Relaxed structures: Ga5Al3As2Sb6

In Ga5Al3As2Sb6, one As atom in 4 (next to 2 Al and 2 Ga) was replaced by C, Ge or Se. All runs used one cell of 32 atoms, in which the atoms and the lattice relaxed.

Ga5Al3As2Sb6 (Pm), relaxed in r2SCAN (our DFT code):
{"group": "Pm", "cell": {"a": 7.367, "b": 4.257, "c": 14.015, "beta": 90.03}, "sites": [["Al", "1a", 0.333, 0, 0.2494], ["Al", "1b", 0.1648, 0.5, 0.9875], ["Al", "1b", 0.8477, 0.5, 0.7437], ["As", "1b", 0.1635, 0.5, 0.8099], ["As", "1b", 0.8366, 0.5, 0.5653], ["Ga", "1a", 0.3208, 0, 0.7554], ["Ga", "1a", 0.6676, 0, 0.9973], ["Ga", "1a", 0.6797, 0, 0.5086], ["Ga", "1b", 0.1541, 0.5, 0.5045], ["Ga", "1b", 0.8334, 0.5, 0.2503], ["Sb", "1a", 0.3311, 0, 0.0579], ["Sb", "1a", 0.3311, 0, 0.567], ["Sb", "1a", 0.6686, 0, 0.8088], ["Sb", "1a", 0.6688, 0, 0.3177], ["Sb", "1b", 0.1651, 0.5, 0.3156], ["Sb", "1b", 0.8342, 0.5, 0.0616]]}

Ga5Al3As2Sb6 (Pm), relaxed in vdW-DF2 (VASP):
{"group": "Pm", "cell": {"a": 7.661, "b": 4.435, "c": 14.565, "beta": 90.06}, "sites": [["Al", "1a", 0.3324, 0, 0.2486], ["Al", "1b", 0.1639, 0.5, 0.9882], ["Al", "1b", 0.849, 0.5, 0.7446], ["As", "1b", 0.1613, 0.5, 0.8121], ["As", "1b", 0.8386, 0.5, 0.5672], ["Ga", "1a", 0.3207, 0, 0.7558], ["Ga", "1a", 0.6666, 0, 0.996], ["Ga", "1a", 0.6798, 0, 0.5099], ["Ga", "1b", 0.1554, 0.5, 0.5042], ["Ga", "1b", 0.8329, 0.5, 0.25], ["Sb", "1a", 0.3287, 0, 0.0577], ["Sb", "1a", 0.3305, 0, 0.5669], ["Sb", "1a", 0.6663, 0, 0.3172], ["Sb", "1a", 0.6721, 0, 0.8073], ["Sb", "1b", 0.1671, 0.5, 0.3141], ["Sb", "1b", 0.8346, 0.5, 0.0607]]}

Ga5Al3As2Sb6 (Pm), relaxed in HSE06 (our DFT code):
{"group": "Pm", "cell": {"a": 7.371, "b": 4.258, "c": 14.022, "beta": 90.03}, "sites": [["Al", "1a", 0.3331, 0, 0.2493], ["Al", "1b", 0.1647, 0.5, 0.9878], ["Al", "1b", 0.8473, 0.5, 0.7438], ["As", "1b", 0.1634, 0.5, 0.81], ["As", "1b", 0.8363, 0.5, 0.5652], ["Ga", "1a", 0.3209, 0, 0.7556], ["Ga", "1a", 0.6676, 0, 0.9974], ["Ga", "1a", 0.6792, 0, 0.5086], ["Ga", "1b", 0.1542, 0.5, 0.5044], ["Ga", "1b", 0.8337, 0.5, 0.2502], ["Sb", "1a", 0.331, 0, 0.0579], ["Sb", "1a", 0.331, 0, 0.567], ["Sb", "1a", 0.6685, 0, 0.3175], ["Sb", "1a", 0.6689, 0, 0.8088], ["Sb", "1b", 0.1656, 0.5, 0.3155], ["Sb", "1b", 0.8346, 0.5, 0.0615]]}

C substituting for As (next to 2 Al and 2 Ga) in Ga5Al3As2Sb6 (Pm), 1 in 4, relaxed in r2SCAN (our DFT code):
32
Lattice="-7.303 4.1631 -0.0103 7.303 4.1631 0.0103 -0.0196 4.1631 -13.902" pbc="T T T"
Ga -2.481 8.308 -13.82
Ga 4.822 8.344 -13.809
Al 1.165 10.408 -13.676
Al 1.162 6.245 -13.267
C 1.134 6.245 -11.261
Sb -2.481 8.289 -11.222
Sb 4.822 8.363 -11.211
As 1.219 10.408 -11.233
Ga 2.142 4.514 -10.608
Ga 2.142 7.975 -10.608
Al -0.755 6.245 -10.488
Al -1.092 10.408 -10.42
Sb 2.413 4.211 -7.967
As -1.119 6.245 -7.953
Sb 2.413 8.278 -7.967
As 6.111 6.245 -7.915
Ga -2.338 4.177 -7.151
Ga -2.338 8.312 -7.151
Ga -6.173 6.245 -7.134
Ga 1.129 6.245 -6.931
Sb 1.202 2.082 -4.478
Sb -2.44 4.154 -4.454
Sb 4.863 4.173 -4.444
Sb 1.206 6.245 -4.317
Ga -1.179 2.082 -3.45
Ga -1.235 6.245 -3.465
Al 2.431 4.121 -3.398
Al -4.872 4.205 -3.408
Sb -1.223 6.245 -0.857
Sb -1.124 2.082 -0.806
Sb 2.371 4.088 -0.728
Sb -4.931 4.238 -0.739

C substituting for As (next to 2 Al and 2 Ga) in Ga5Al3As2Sb6 (Pm), 1 in 4, relaxed in PBEsol (our DFT code):
32
Lattice="-7.2838 4.1431 -0.0085 7.2838 4.1431 0.0085 -0.0163 4.1431 -13.8495" pbc="T T T"
Ga -2.473 8.261 -13.759
Ga 4.811 8.311 -13.751
Al 1.165 10.358 -13.622
Al 1.159 6.215 -13.211
C 1.14 6.215 -11.21
Sb -2.483 8.237 -11.164
Sb 4.801 8.336 -11.156
As 1.236 10.358 -11.176
Ga 2.132 4.494 -10.573
Ga 2.132 7.935 -10.573
Al -0.744 6.215 -10.449
Al -1.088 10.358 -10.399
Sb 2.413 4.197 -7.941
As -1.11 6.215 -7.925
As 6.095 6.215 -7.897
Sb 2.413 8.232 -7.941
Ga -2.328 4.158 -7.132
Ga -6.154 6.215 -7.124
Ga -2.328 8.271 -7.132
Ga 1.126 6.215 -6.892
Sb 1.197 2.072 -4.481
Sb -2.433 4.132 -4.445
Sb 4.85 4.154 -4.437
Sb 1.201 6.215 -4.288
Ga -1.172 2.072 -3.439
Al 2.43 4.093 -3.384
Al -4.854 4.193 -3.392
Ga -1.237 6.215 -3.445
Sb -1.11 2.072 -0.805
Sb -1.224 6.215 -0.845
Sb 2.364 4.061 -0.724
Sb -4.92 4.225 -0.732

C substituting for As (next to 2 Al and 2 Ga) in Ga5Al3As2Sb6 (Pm), 1 in 4, relaxed in vdW-DF2 (VASP):
32
Lattice="-7.5957 4.3441 -0.0167 7.5957 4.3441 0.0167 -0.0318 4.3441 -14.4306" pbc="T T T"
Ga -2.599 8.67 -14.333
Ga 4.996 8.706 -14.316
Al 1.194 10.86 -14.216
Al 1.192 6.516 -13.785
C 1.129 6.516 -11.743
As 1.23 10.86 -11.699
Sb -2.557 8.656 -11.634
Sb 5.038 8.721 -11.617
Ga 2.205 4.723 -11.023
Ga 2.205 8.31 -11.023
Al -0.769 6.516 -10.914
Al -1.138 10.86 -10.833
Sb 2.5 4.395 -8.272
As -1.135 6.516 -8.288
Sb 2.5 8.638 -8.272
As 6.371 6.516 -8.239
Ga -2.432 4.36 -7.435
Ga -6.414 6.516 -7.392
Ga -2.432 8.672 -7.435
Ga 1.189 6.516 -7.178
Sb 1.261 2.172 -4.605
Sb -2.559 4.339 -4.607
Sb 5.037 4.349 -4.591
Sb 1.268 6.516 -4.449
Ga -1.239 2.172 -3.579
Ga -1.287 6.516 -3.593
Al 2.518 4.302 -3.514
Al -5.077 4.386 -3.531
Sb -1.271 6.516 -0.879
Sb -1.173 2.172 -0.819
Sb -5.145 4.416 -0.759
Sb 2.45 4.273 -0.743

C substituting for As (next to 2 Al and 2 Ga) in Ga5Al3As2Sb6 (Pm), 1 in 4, relaxed in HSE06 (our DFT code):
32
Lattice="-7.256 4.1879 -0.0116 7.256 4.1879 0.0116 -0.022 4.1879 -13.9119" pbc="T T T"
Ga -2.453 8.358 -13.818
Ga 4.803 8.394 -13.807
Al 1.165 10.47 -13.679
Al 1.156 6.282 -13.267
C 1.132 6.282 -11.268
Sb -2.449 8.338 -11.221
Sb 4.807 8.414 -11.21
As 1.224 10.47 -11.239
Ga 2.133 4.546 -10.619
Ga 2.133 8.017 -10.619
Al -0.762 6.282 -10.496
Al -1.097 10.47 -10.434
Sb 2.384 4.239 -7.974
As -1.122 6.282 -7.955
Sb 2.384 8.325 -7.974
As 6.06 6.282 -7.921
Ga -2.327 4.202 -7.164
Ga -2.327 8.362 -7.164
Ga -6.128 6.282 -7.15
Ga 1.126 6.282 -6.932
Sb 1.206 2.094 -4.485
Sb -2.424 4.177 -4.461
Sb 4.832 4.199 -4.449
Sb 1.208 6.282 -4.312
Ga -1.182 2.094 -3.458
Ga -1.245 6.282 -3.471
Al 2.404 4.143 -3.397
Al -4.852 4.232 -3.409
Sb -1.222 6.282 -0.863
Sb -1.119 2.094 -0.814
Sb 2.344 4.108 -0.729
Sb -4.912 4.268 -0.741

Ge substituting for As (next to 2 Al and 2 Ga) in Ga5Al3As2Sb6 (Pm), 1 in 4, relaxed in r2SCAN (our DFT code):
32
Lattice="-7.3519 4.249 -0.0031 7.3519 4.249 0.0031 -0.0059 4.249 -14.067" pbc="T T T"
Ga -2.446 8.493 -13.991
Ga 4.906 8.503 -13.987
Al 1.226 6.373 -13.872
Al 1.22 10.622 -13.854
Ge 1.174 6.373 -11.418
Sb -2.462 8.487 -11.359
Sb 4.89 8.509 -11.356
As 1.224 10.622 -11.374
Ga -5.052 8.555 -10.652
Ga 2.3 8.441 -10.649
Al -1.114 10.622 -10.477
Al -1.11 6.373 -10.441
Sb 2.439 4.237 -7.995
As 6.153 6.373 -7.958
Sb 2.439 8.51 -7.995
As -1.213 6.373 -7.943
Ga -2.359 4.248 -7.157
Ga -2.359 8.499 -7.157
Ga -6.217 6.373 -7.091
Ga 1.139 6.373 -7.118
Sb 4.921 4.248 -4.476
Sb -2.431 4.25 -4.479
Sb 1.21 6.373 -4.466
Sb 1.208 2.124 -4.439
Ga -1.236 2.124 -3.508
Al -4.9 4.24 -3.512
Al 2.452 4.258 -3.509
Ga -1.221 6.373 -3.504
Sb -1.208 2.124 -0.877
Sb -1.211 6.373 -0.858
Sb -4.907 4.242 -0.84
Sb 2.445 4.256 -0.837

Ge substituting for As (next to 2 Al and 2 Ga) in Ga5Al3As2Sb6 (Pm), 1 in 4, relaxed in PBEsol (our DFT code):
32
Lattice="-7.3319 4.2333 -0.0031 7.3319 4.2333 0.0031 -0.0058 4.2333 -14.0158" pbc="T T T"
Ga -2.437 8.46 -13.936
Ga 4.895 8.473 -13.933
Al 1.225 6.35 -13.824
Al 1.217 10.583 -13.801
Ge 1.169 6.35 -11.373
Sb -2.462 8.455 -11.312
Sb 4.87 8.479 -11.309
As 1.227 10.583 -11.325
Ga 2.292 8.409 -10.612
Ga -5.04 8.524 -10.615
Al -1.108 6.35 -10.404
Al -1.111 10.583 -10.442
Sb 2.435 4.22 -7.967
Sb 2.435 8.48 -7.967
As -1.212 6.35 -7.911
As 6.136 6.35 -7.928
Ga -2.352 4.231 -7.135
Ga -6.201 6.35 -7.063
Ga 1.137 6.35 -7.098
Ga -2.352 8.469 -7.135
Sb -2.424 4.236 -4.468
Sb 4.908 4.231 -4.465
Sb 1.203 6.35 -4.456
Sb 1.201 2.117 -4.421
Ga -1.237 2.117 -3.495
Al -4.885 4.222 -3.5
Al 2.447 4.244 -3.497
Ga -1.218 6.35 -3.489
Sb -1.202 2.117 -0.874
Sb -1.206 6.35 -0.853
Sb -4.89 4.226 -0.838
Sb 2.442 4.241 -0.835

Ge substituting for As (next to 2 Al and 2 Ga) in Ga5Al3As2Sb6 (Pm), 1 in 4, relaxed in vdW-DF2 (VASP):
32
Lattice="-7.6349 4.4326 -0.0046 7.6349 4.4326 0.0046 -0.0088 4.4326 -14.6309" pbc="T T T"
Al 1.281 6.649 -14.462
Ga -2.536 8.86 -14.54
Ga 5.099 8.87 -14.535
Al 1.264 11.082 -14.429
Ge 1.174 6.649 -11.927
As 1.254 11.082 -11.867
Sb -2.536 8.859 -11.795
Sb 5.099 8.872 -11.791
Ga 2.371 8.791 -11.088
Ga -5.264 8.939 -11.093
Al -1.17 6.649 -10.858
Al -1.152 11.082 -10.911
Sb 2.522 4.418 -8.324
As -1.247 6.649 -8.283
As 6.405 6.649 -8.303
Sb 2.522 8.88 -8.324
Ga -2.453 4.428 -7.449
Ga -6.443 6.649 -7.36
Ga 1.203 6.649 -7.384
Ga -2.453 8.869 -7.449
Sb 1.272 2.216 -4.585
Sb -2.542 4.433 -4.646
Sb 5.093 4.432 -4.641
Sb 1.276 6.649 -4.611
Ga -1.29 2.216 -3.645
Al -5.094 4.424 -3.641
Al 2.541 4.441 -3.636
Ga -1.273 6.649 -3.643
Sb -1.245 2.216 -0.9
Sb -5.107 4.422 -0.87
Sb 2.528 4.443 -0.865
Sb -1.25 6.649 -0.881

Ge substituting for As (next to 2 Al and 2 Ga) in Ga5Al3As2Sb6 (Pm), 1 in 4, relaxed in HSE06 (our DFT code):
32
Lattice="-7.3566 4.247 -0.0023 7.3566 4.247 0.0023 -0.0043 4.247 -14.0878" pbc="T T T"
Ga -2.448 8.488 -14.01
Ga 4.908 8.5 -14.008
Al 1.224 6.37 -13.9
Al 1.219 10.617 -13.878
Ge 1.18 6.37 -11.442
Sb -2.458 8.481 -11.377
Sb 4.899 8.507 -11.375
As 1.225 10.617 -11.395
Ga 2.307 8.443 -10.66
Ga -5.049 8.545 -10.662
Al -1.108 6.37 -10.451
Al -1.115 10.617 -10.491
Sb 2.441 4.234 -8.005
As -1.214 6.37 -7.952
As 6.157 6.37 -7.97
Sb 2.441 8.507 -8.005
Ga -2.364 4.246 -7.167
Ga -2.364 8.495 -7.167
Ga -6.221 6.37 -7.095
Ga 1.141 6.37 -7.126
Sb -2.435 4.248 -4.485
Sb 4.922 4.246 -4.483
Sb 1.213 6.37 -4.471
Sb 1.212 2.123 -4.441
Ga -1.234 2.123 -3.515
Al -4.9 4.237 -3.516
Al 2.457 4.257 -3.514
Ga -1.219 6.37 -3.51
Sb -1.208 2.123 -0.881
Sb -1.21 6.37 -0.86
Sb -4.913 4.24 -0.845
Sb 2.443 4.254 -0.843

Se substituting for As (next to 2 Al and 2 Ga) in Ga5Al3As2Sb6 (Pm), 1 in 4, relaxed in r2SCAN (our DFT code):
32
Lattice="-7.3517 4.3186 -0.0046 7.3517 4.3186 0.0046 -0.0087 4.3186 -13.9608" pbc="T T T"
Ga -2.449 8.646 -13.927
Ga 4.903 8.628 -13.922
Al 1.192 6.478 -13.816
Al 1.194 10.796 -13.803
Se 1.222 6.478 -11.3
Sb -2.434 8.638 -11.288
Sb 4.918 8.637 -11.283
As 1.148 10.796 -11.327
Ga -5.002 8.494 -10.535
Ga 2.35 8.78 -10.53
Al -1.167 6.478 -10.37
Al -1.158 10.796 -10.343
Sb 2.437 4.308 -7.899
As -1.195 6.478 -7.888
As 6.14 6.478 -7.859
Sb 2.437 8.648 -7.899
Ga -2.328 4.32 -7.128
Ga -6.217 6.478 -7.051
Ga 1.154 6.478 -7.067
Ga -2.328 8.636 -7.128
Sb 1.224 2.159 -4.396
Sb -2.43 4.318 -4.439
Sb 4.922 4.319 -4.434
Sb 1.23 6.478 -4.407
Ga -1.233 2.159 -3.508
Al -4.906 4.321 -3.489
Al 2.445 4.316 -3.485
Ga -1.232 6.478 -3.521
Sb -1.245 2.159 -0.85
Sb -1.232 6.478 -0.872
Sb -4.931 4.319 -0.792
Sb 2.42 4.319 -0.788

Se substituting for As (next to 2 Al and 2 Ga) in Ga5Al3As2Sb6 (Pm), 1 in 4, relaxed in PBEsol (our DFT code):
32
Lattice="-7.3345 4.3033 -0.0057 7.3345 4.3033 0.0057 -0.0108 4.3033 -13.897" pbc="T T T"
Ga -2.44 8.617 -13.864
Ga 4.894 8.596 -13.858
Al 1.186 6.455 -13.749
Al 1.188 10.758 -13.746
As 1.135 10.758 -11.274
Se 1.231 6.455 -11.236
Sb -2.433 8.606 -11.233
Sb 4.901 8.607 -11.228
Ga -4.997 8.468 -10.496
Ga 2.338 8.745 -10.49
Al -1.158 6.455 -10.326
Al -1.163 10.758 -10.296
Sb 2.43 4.293 -7.863
Sb 2.43 8.617 -7.863
As -1.191 6.455 -7.845
As 6.123 6.455 -7.813
Ga -2.329 4.306 -7.102
Ga -2.329 8.604 -7.102
Ga -6.201 6.455 -7.021
Ga 1.154 6.455 -7.03
Sb 1.222 2.152 -4.376
Sb -2.425 4.302 -4.423
Sb 4.909 4.305 -4.417
Sb 1.226 6.455 -4.383
Ga -1.229 2.152 -3.494
Al -4.894 4.306 -3.472
Al 2.441 4.3 -3.466
Ga -1.233 6.455 -3.511
Sb -1.228 6.455 -0.873
Sb -1.243 2.152 -0.847
Sb -4.915 4.305 -0.785
Sb 2.419 4.302 -0.78

Se substituting for As (next to 2 Al and 2 Ga) in Ga5Al3As2Sb6 (Pm), 1 in 4, relaxed in vdW-DF2 (VASP):
32
Lattice="-7.6677 4.4805 -0.0065 7.6677 4.4805 0.0065 -0.0123 4.4805 -14.5579" pbc="T T T"
Ga -2.558 8.972 -14.516
Ga 5.11 8.951 -14.51
Al 1.232 6.721 -14.441
Al 1.241 11.201 -14.414
Se 1.227 6.721 -11.851
As 1.187 11.201 -11.851
Sb -2.504 8.967 -11.763
Sb 5.164 8.956 -11.756
Ga -5.188 8.81 -10.978
Ga 2.479 9.112 -10.972
Al -1.206 6.721 -10.838
Al -1.183 11.201 -10.803
As -1.233 6.721 -8.265
Sb 2.534 4.475 -8.227
As 6.421 6.721 -8.23
Sb 2.534 8.967 -8.227
Ga -2.434 4.48 -7.431
Ga -2.434 8.962 -7.431
Ga -6.481 6.721 -7.335
Ga 1.196 6.721 -7.347
Sb 1.272 2.24 -4.554
Sb -2.569 4.48 -4.611
Sb 5.098 4.481 -4.604
Sb 1.275 6.721 -4.565
Ga -1.301 6.721 -3.657
Ga -1.3 2.24 -3.645
Al -5.132 4.483 -3.627
Al 2.535 4.478 -3.621
Sb -1.289 2.24 -0.876
Sb -1.268 6.721 -0.895
Sb -5.15 4.479 -0.832
Sb 2.517 4.482 -0.825

Se substituting for As (next to 2 Al and 2 Ga) in Ga5Al3As2Sb6 (Pm), 1 in 4, relaxed in HSE06 (our DFT code):
32
Lattice="-7.3722 4.312 -0.0085 7.3722 4.312 0.0085 -0.0161 4.312 -13.9702" pbc="T T T"
Ga -2.469 8.636 -13.936
Ga 4.903 8.613 -13.928
Al 1.17 6.468 -13.829
Al 1.19 10.78 -13.808
Se 1.173 6.468 -11.318
Sb -2.433 8.631 -11.297
Sb 4.94 8.617 -11.288
As 1.167 10.78 -11.326
Ga -5.001 8.506 -10.565
Ga 2.372 8.742 -10.557
Al -1.195 6.468 -10.388
Al -1.145 10.78 -10.358
Sb 2.44 4.3 -7.913
As -1.206 6.468 -7.899
As 6.161 6.468 -7.862
Sb 2.44 8.636 -7.913
Ga -2.355 4.314 -7.127
Ga -6.231 6.468 -7.05
Ga 1.153 6.468 -7.073
Ga -2.355 8.623 -7.127
Sb 1.224 2.156 -4.388
Sb -2.44 4.313 -4.435
Sb 4.932 4.311 -4.427
Sb 1.236 6.468 -4.409
Ga -1.237 2.156 -3.504
Al -4.92 4.315 -3.489
Al 2.452 4.309 -3.481
Ga -1.227 6.468 -3.518
Sb -1.229 6.468 -0.867
Sb -1.256 2.156 -0.847
Sb -4.949 4.315 -0.793
Sb 2.423 4.309 -0.785
